Relaxed structures: Cs2VF4

Films of Cs2VF4 with (100) faces were cut to different thicknesses. Each has the bulk's composition, and bare surfaces. Indices refer to the conventional cell of the ordered crystal (I4/mmm). The in-plane lattice was held at the bulk's, and all atoms relaxed.

The (100) surface of Cs2VF4 (I4/mmm), 4.2 Å film, spin-polarized, not the ground state, relaxed in HSE06:
14
Lattice="4.2891 0 0 0 14.9141 0 0 0 15.113" pbc="T T F"
F 0 0 6.053
Cs 2.145 2.293 6.286
Cs 2.145 12.621 6.286
F 2.145 5.398 6.936
F 0 7.457 6.945
F 2.145 9.516 6.936
V 2.145 7.457 7.042
V 0 0 8.071
F 2.145 0 8.168
F 0 2.059 8.177
F 0 12.855 8.177
Cs 0 5.164 8.827
Cs 0 9.75 8.827
F 2.145 7.457 9.06

The (100) surface of Cs2VF4 (I4/mmm), 4.2 Å film, spin-polarized, not the ground state, relaxed in PBEsol:
14
Lattice="4.2259 0 0 0 14.5901 0 0 0 15.113" pbc="T T F"
F 0 0 6.055
Cs 2.113 2.249 6.29
Cs 2.113 12.341 6.29
F 2.113 5.264 6.95
F 0 7.295 6.94
F 2.113 9.326 6.95
V 2.113 7.295 7.07
V 0 0 8.043
F 2.113 0 8.173
F 0 2.031 8.163
F 0 12.559 8.163
Cs 0 5.046 8.823
Cs 0 9.544 8.823
F 2.113 7.295 9.058

The (100) surface of Cs2VF4 (I4/mmm), 4.2 Å film, spin-polarized, not the ground state, relaxed in r2SCAN:
14
Lattice="4.2608 0 0 0 14.74 0 0 0 15.113" pbc="T T F"
F 0 0 6.075
Cs 2.13 2.278 6.288
Cs 2.13 12.462 6.288
F 2.13 5.314 6.916
F 0 7.37 6.931
F 2.13 9.426 6.916
V 2.13 7.37 7.024
V 0 0 8.089
F 2.13 0 8.182
F 0 2.056 8.197
F 0 12.684 8.197
Cs 0 5.092 8.825
Cs 0 9.648 8.825
F 2.13 7.37 9.038

The (100) surface of Cs2VF4 (I4/mmm), 6.3 Å film, spin-polarized, not the ground state, relaxed in HSE06:
21
Lattice="4.2891 0 0 0 14.9141 0 0 0 17.2259" pbc="T T F"
F 0 0 6.521
Cs 2.145 2.258 6.49
F 2.145 5.391 6.507
F 0 7.457 6.481
F 2.145 9.523 6.507
Cs 2.145 12.656 6.49
V 2.145 7.457 6.555
V 0 0 8.613
F 2.145 0 8.613
F 0 2.107 8.613
Cs 0 5.299 8.613
F 2.145 7.457 8.613
Cs 0 9.615 8.613
F 0 12.807 8.613
F 0 0 10.705
Cs 2.145 2.258 10.736
F 2.145 5.391 10.719
F 0 7.457 10.745
V 2.145 7.457 10.671
F 2.145 9.523 10.719
Cs 2.145 12.656 10.736

The (100) surface of Cs2VF4 (I4/mmm), 6.3 Å film, spin-polarized, not the ground state, relaxed in PBEsol:
21
Lattice="4.2259 0 0 0 14.5901 0 0 0 17.2259" pbc="T T F"
F 0 0 6.547
Cs 2.113 2.198 6.52
F 2.113 5.285 6.527
F 0 7.295 6.509
V 2.113 7.295 6.532
F 2.113 9.305 6.527
Cs 2.113 12.392 6.52
V 0 0 8.613
F 2.113 0 8.613
F 0 2.08 8.613
Cs 0 5.189 8.613
F 2.113 7.295 8.613
Cs 0 9.401 8.613
F 0 12.51 8.613
F 0 0 10.679
Cs 2.113 2.198 10.706
F 2.113 5.285 10.699
F 0 7.295 10.716
V 2.113 7.295 10.694
F 2.113 9.305 10.699
Cs 2.113 12.392 10.706

The (100) surface of Cs2VF4 (I4/mmm), 6.3 Å film, spin-polarized, not the ground state, relaxed in r2SCAN:
21
Lattice="4.2608 0 0 0 14.74 0 0 0 17.2259" pbc="T T F"
F 0 0 6.528
Cs 2.13 2.239 6.502
F 2.13 5.309 6.512
F 0 7.37 6.493
F 2.13 9.431 6.512
Cs 2.13 12.501 6.502
V 2.13 7.37 6.562
V 0 0 8.613
F 2.13 0 8.613
F 0 2.096 8.613
Cs 0 5.218 8.613
F 2.13 7.37 8.613
Cs 0 9.522 8.613
F 0 12.644 8.613
F 0 0 10.697
Cs 2.13 2.239 10.724
F 2.13 5.309 10.714
F 0 7.37 10.733
V 2.13 7.37 10.664
F 2.13 9.431 10.714
Cs 2.13 12.501 10.724

The (100) surface of Cs2VF4 (I4/mmm), 8.5 Å film, spin-polarized, not the ground state, relaxed in HSE06:
28
Lattice="4.2891 0 0 0 14.9141 0 0 0 19.3389" pbc="T T F"
F 0 0 6.268
Cs 2.145 2.238 6.324
Cs 2.145 12.676 6.324
F 2.145 5.408 6.689
F 0 7.457 6.707
F 2.145 9.506 6.689
V 2.145 7.457 6.792
V 0 0 8.346
F 0 2.099 8.328
F 0 12.815 8.328
F 2.145 0 8.35
Cs 0 5.244 8.69
Cs 0 9.67 8.69
F 2.145 7.457 8.86
F 0 0 10.479
Cs 2.145 2.213 10.649
Cs 2.145 12.701 10.649
F 2.145 5.358 11.011
F 0 7.457 10.988
V 2.145 7.457 10.993
F 2.145 9.556 11.011
V 0 0 12.547
F 2.145 0 12.632
F 0 2.049 12.649
F 0 12.865 12.649
Cs 0 5.219 13.015
Cs 0 9.695 13.015
F 2.145 7.457 13.07

The (100) surface of Cs2VF4 (I4/mmm), 8.5 Å film, spin-polarized, not the ground state, relaxed in PBEsol:
28
Lattice="4.2259 0 0 0 14.5901 0 0 0 19.3389" pbc="T T F"
F 0 0 6.288
Cs 2.113 2.202 6.36
Cs 2.113 12.388 6.36
F 2.113 5.272 6.742
F 0 7.295 6.725
F 2.113 9.318 6.742
V 2.113 7.295 6.854
V 0 0 8.334
F 0 2.072 8.336
F 0 12.518 8.336
F 2.113 0 8.357
Cs 0 5.135 8.728
Cs 0 9.455 8.728
F 2.113 7.295 8.891
F 0 0 10.448
Cs 2.113 2.16 10.611
Cs 2.113 12.43 10.611
F 2.113 5.223 11.003
F 0 7.295 10.982
V 2.113 7.295 11.005
F 2.113 9.367 11.003
V 0 0 12.485
F 2.113 0 12.614
F 0 2.023 12.597
F 0 12.567 12.597
Cs 0 5.093 12.979
Cs 0 9.497 12.979
F 2.113 7.295 13.051

The (100) surface of Cs2VF4 (I4/mmm), 8.5 Å film, spin-polarized, not the ground state, relaxed in r2SCAN:
28
Lattice="4.2608 0 0 0 14.74 0 0 0 19.3389" pbc="T T F"
F 0 0 6.286
Cs 2.13 2.235 6.34
Cs 2.13 12.505 6.34
F 2.13 5.323 6.697
F 0 7.37 6.716
F 2.13 9.417 6.697
V 2.13 7.37 6.8
F 0 2.09 8.347
F 0 12.65 8.347
V 0 0 8.355
F 2.13 0 8.366
Cs 0 5.174 8.717
Cs 0 9.566 8.717
F 2.13 7.37 8.859
F 0 0 10.48
Cs 2.13 2.196 10.622
Cs 2.13 12.544 10.622
F 2.13 5.28 10.992
F 0 7.37 10.973
V 2.13 7.37 10.983
F 2.13 9.46 10.992
V 0 0 12.539
F 2.13 0 12.623
F 0 2.047 12.642
F 0 12.693 12.642
Cs 0 5.135 12.999
Cs 0 9.605 12.999
F 2.13 7.37 13.052

The (100) surface of Cs2VF4 (I4/mmm), 10.6 Å film, spin-polarized, not the ground state, relaxed in HSE06:
35
Lattice="4.2891 0 0 0 14.9141 0 0 0 21.4518" pbc="T T F"
Cs 2.145 2.23 6.448
Cs 2.145 12.684 6.448
F 0 0 6.475
F 2.145 5.397 6.487
F 0 7.457 6.47
F 2.145 9.517 6.487
V 2.145 7.457 6.557
F 0 2.092 8.511
Cs 0 5.278 8.528
Cs 0 9.636 8.528
F 0 12.822 8.511
V 0 0 8.557
F 2.145 0 8.554
F 2.145 7.457 8.617
F 0 0 10.726
Cs 2.145 2.227 10.726
F 2.145 5.363 10.726
F 0 7.457 10.726
V 2.145 7.457 10.726
F 2.145 9.551 10.726
Cs 2.145 12.687 10.726
F 2.145 7.457 12.835
V 0 0 12.895
F 2.145 0 12.898
F 0 2.092 12.941
Cs 0 5.278 12.924
Cs 0 9.636 12.924
F 0 12.822 12.941
V 2.145 7.457 14.895
F 0 0 14.977
Cs 2.145 2.23 15.004
F 2.145 5.397 14.965
F 0 7.457 14.981
F 2.145 9.517 14.965
Cs 2.145 12.684 15.004

The (100) surface of Cs2VF4 (I4/mmm), 10.6 Å film, spin-polarized, not the ground state, relaxed in PBEsol:
35
Lattice="4.2259 0 0 0 14.5901 0 0 0 21.4518" pbc="T T F"
F 0 0 6.533
Cs 2.113 2.175 6.496
F 2.113 5.268 6.547
F 0 7.295 6.503
F 2.113 9.322 6.547
Cs 2.113 12.415 6.496
V 2.113 7.295 6.618
F 0 2.068 8.541
F 0 12.523 8.541
V 0 0 8.583
F 2.113 0 8.58
Cs 0 5.15 8.56
F 2.113 7.295 8.645
Cs 0 9.44 8.56
F 0 0 10.726
Cs 2.113 2.164 10.726
F 2.113 5.234 10.726
F 0 7.295 10.726
V 2.113 7.295 10.726
F 2.113 9.356 10.726
Cs 2.113 12.426 10.726
F 2.113 7.295 12.807
V 0 0 12.869
F 2.113 0 12.871
F 0 2.068 12.911
Cs 0 5.15 12.892
Cs 0 9.44 12.892
F 0 12.523 12.911
V 2.113 7.295 14.834
F 0 0 14.918
F 2.113 5.268 14.905
F 0 7.295 14.949
F 2.113 9.322 14.905
Cs 2.113 2.175 14.956
Cs 2.113 12.415 14.956

The (100) surface of Cs2VF4 (I4/mmm), 10.6 Å film, spin-polarized, not the ground state, relaxed in r2SCAN:
35
Lattice="4.2608 0 0 0 14.74 0 0 0 21.4518" pbc="T T F"
F 0 0 6.499
Cs 2.13 2.219 6.47
F 2.13 5.314 6.502
F 0 7.37 6.491
F 2.13 9.426 6.502
Cs 2.13 12.521 6.47
V 2.13 7.37 6.571
F 0 2.083 8.531
Cs 0 5.197 8.549
Cs 0 9.543 8.549
F 0 12.657 8.531
V 0 0 8.573
F 2.13 0 8.569
F 2.13 7.37 8.625
F 0 0 10.726
Cs 2.13 2.21 10.726
F 2.13 5.287 10.726
F 0 7.37 10.726
V 2.13 7.37 10.726
F 2.13 9.453 10.726
Cs 2.13 12.53 10.726
F 2.13 7.37 12.826
V 0 0 12.879
F 2.13 0 12.883
F 0 2.083 12.921
Cs 0 5.197 12.903
Cs 0 9.543 12.903
F 0 12.657 12.921
V 2.13 7.37 14.88
F 0 0 14.952
Cs 2.13 2.219 14.982
F 2.13 5.314 14.95
F 0 7.37 14.961
F 2.13 9.426 14.95
Cs 2.13 12.521 14.982
